Relaxed structures: WNi

Biaxial strain was applied to WNi in the (001) plane. Positive strain is tensile. The atoms and the rest of the lattice relaxed, so that the only stress is the imposed one.

WNi (P4/mmm), relaxed in rSCAN (VASP):
{"group": "P4/mmm", "cell": {"a": 2.634, "c": 3.734}, "sites": [["Ni", "1a", 0, 0, 0], ["W", "1d", 0.5, 0.5, 0.5]]}

WNi (P4/mmm), -1.6% biaxial strain in the (001) plane, relaxed in r2SCAN (VASP):
{"group": "P4/mmm", "cell": {"a": 2.611, "c": 3.808}, "sites": [["Ni", "1a", 0, 0, 0], ["W", "1d", 0.5, 0.5, 0.5]]}

WNi (P4/mmm), -1.6% biaxial strain in the (001) plane, relaxed in PBEsol (VASP):
{"group": "P4/mmm", "cell": {"a": 2.604, "c": 3.783}, "sites": [["Ni", "1a", 0, 0, 0], ["W", "1d", 0.5, 0.5, 0.5]]}

WNi (P4/mmm), -1.6% biaxial strain in the (001) plane, relaxed in rSCAN (VASP):
{"group": "P4/mmm", "cell": {"a": 2.592, "c": 3.82}, "sites": [["Ni", "1a", 0, 0, 0], ["W", "1d", 0.5, 0.5, 0.5]]}

WNi (P4/mmm), -1.6% biaxial strain in the (001) plane, relaxed in LDA (SIESTA):
{"group": "P4/mmm", "cell": {"a": 2.584, "c": 3.739}, "sites": [["Ni", "1a", 0, 0, 0], ["W", "1d", 0.5, 0.5, 0.5]]}

WNi (P4/mmm), -0.8% biaxial strain in the (001) plane, relaxed in r2SCAN (VASP):
{"group": "P4/mmm", "cell": {"a": 2.633, "c": 3.765}, "sites": [["Ni", "1a", 0, 0, 0], ["W", "1d", 0.5, 0.5, 0.5]]}

WNi (P4/mmm), -0.8% biaxial strain in the (001) plane, relaxed in PBEsol (VASP):
{"group": "P4/mmm", "cell": {"a": 2.625, "c": 3.741}, "sites": [["Ni", "1a", 0, 0, 0], ["W", "1d", 0.5, 0.5, 0.5]]}

WNi (P4/mmm), -0.8% biaxial strain in the (001) plane, relaxed in rSCAN (VASP):
{"group": "P4/mmm", "cell": {"a": 2.613, "c": 3.777}, "sites": [["Ni", "1a", 0, 0, 0], ["W", "1d", 0.5, 0.5, 0.5]]}

WNi (P4/mmm), -0.8% biaxial strain in the (001) plane, relaxed in LDA (SIESTA):
{"group": "P4/mmm", "cell": {"a": 2.605, "c": 3.699}, "sites": [["Ni", "1a", 0, 0, 0], ["W", "1d", 0.5, 0.5, 0.5]]}

WNi (P4/mmm), +0.8% biaxial strain in the (001) plane, relaxed in r2SCAN (VASP):
{"group": "P4/mmm", "cell": {"a": 2.675, "c": 3.696}, "sites": [["Ni", "1a", 0, 0, 0], ["W", "1d", 0.5, 0.5, 0.5]]}

WNi (P4/mmm), +0.8% biaxial strain in the (001) plane, relaxed in PBEsol (VASP):
{"group": "P4/mmm", "cell": {"a": 2.668, "c": 3.67}, "sites": [["Ni", "1a", 0, 0, 0], ["W", "1d", 0.5, 0.5, 0.5]]}

WNi (P4/mmm), +0.8% biaxial strain in the (001) plane, relaxed in rSCAN (VASP):
{"group": "P4/mmm", "cell": {"a": 2.655, "c": 3.7}, "sites": [["Ni", "1a", 0, 0, 0], ["W", "1d", 0.5, 0.5, 0.5]]}

WNi (P4/mmm), +0.8% biaxial strain in the (001) plane, relaxed in LDA (SIESTA):
{"group": "P4/mmm", "cell": {"a": 2.648, "c": 3.63}, "sites": [["Ni", "1a", 0, 0, 0], ["W", "1d", 0.5, 0.5, 0.5]]}

WNi (P4/mmm), +1.6% biaxial strain in the (001) plane, relaxed in r2SCAN (VASP):
{"group": "P4/mmm", "cell": {"a": 2.696, "c": 3.664}, "sites": [["Ni", "1a", 0, 0, 0], ["W", "1d", 0.5, 0.5, 0.5]]}

WNi (P4/mmm), +1.6% biaxial strain in the (001) plane, relaxed in PBEsol (VASP):
{"group": "P4/mmm", "cell": {"a": 2.689, "c": 3.638}, "sites": [["Ni", "1a", 0, 0, 0], ["W", "1d", 0.5, 0.5, 0.5]]}

WNi (P4/mmm), +1.6% biaxial strain in the (001) plane, relaxed in rSCAN (VASP):
{"group": "P4/mmm", "cell": {"a": 2.676, "c": 3.668}, "sites": [["Ni", "1a", 0, 0, 0], ["W", "1d", 0.5, 0.5, 0.5]]}

WNi (P4/mmm), +1.6% biaxial strain in the (001) plane, relaxed in LDA (SIESTA):
{"group": "P4/mmm", "cell": {"a": 2.669, "c": 3.598}, "sites": [["Ni", "1a", 0, 0, 0], ["W", "1d", 0.5, 0.5, 0.5]]}

WNi (P4/mmm), +1.6% biaxial strain in the (001) plane, other dimensions held, relaxed in r2SCAN (VASP):
{"group": "P4/mmm", "cell": {"a": 2.696, "c": 3.728}, "sites": [["Ni", "1a", 0, 0, 0], ["W", "1d", 0.5, 0.5, 0.5]]}

WNi (P4/mmm), +1.6% biaxial strain in the (001) plane, other dimensions held, relaxed in PBEsol (VASP):
{"group": "P4/mmm", "cell": {"a": 2.689, "c": 3.703}, "sites": [["Ni", "1a", 0, 0, 0], ["W", "1d", 0.5, 0.5, 0.5]]}

WNi (P4/mmm), +1.6% biaxial strain in the (001) plane, other dimensions held, relaxed in rSCAN (VASP):
{"group": "P4/mmm", "cell": {"a": 2.676, "c": 3.734}, "sites": [["Ni", "1a", 0, 0, 0], ["W", "1d", 0.5, 0.5, 0.5]]}

WNi (P4/mmm), +1.6% biaxial strain in the (001) plane, other dimensions held, relaxed in LDA (SIESTA):
{"group": "P4/mmm", "cell": {"a": 2.669, "c": 3.662}, "sites": [["Ni", "1a", 0, 0, 0], ["W", "1d", 0.5, 0.5, 0.5]]}
